Mn2RuGe (Ama2)

The starting structure is that of Mn3Ge (P6_3/mmc), with 1/3 of the Mn replaced by Ru in one ordered arrangement.

The geometry is from PBEsol (Quantum ESPRESSO, 40 Ry cutoff) under symmetry constraints. Values from the machine-learned potential PET-OMat-S follow a separate relaxation.

Computing times, on virtual CPUs of a shared server
Method | k-points | One run
PBEsol (Quantum ESPRESSO) | 9×8×8 | 4 min on 16 CPUs
PET-OMat-S | n/a | under 1 s on 1 CPU
One run is the wall time to compute the 8-atom cell from scratch, at fixed geometry with those k-points, plus any analysis of its bands, orbitals and charges, which differs between methods.

The formation energy's elemental references include antiferromagnetic fcc Mn. The spins were started parallel, and another order may lie lower.

Property | Method and value
Formation energy (eV/atom) | PET-OMat-S gives −0.136
Volume per atom (Å³) | PET-OMat-S gives 12.78
Bulk modulus (GPa) | PET-OMat-S gives 182

At 0 K, PET-OMat-S finds no imaginary vibration in a supercell of 64 atoms.

The crystal is orthorhombic (Ama2). Its primitive cell in extended XYZ format, in Å:
8
Lattice="4.1001 0 0 0 4.1703 2.8982 0 -4.1703 2.8982" pbc="T T T"
Mn 3.075 0.985 1.452
Mn 3.075 3.15 2.966
Mn 1.025 -0.985 1.452
Mn 1.025 -3.15 2.966
Ge 3.075 -1.158 2.864
Ge 1.025 1.158 2.864
Ru 3.075 1.004 4.311
Ru 1.025 -1.004 4.311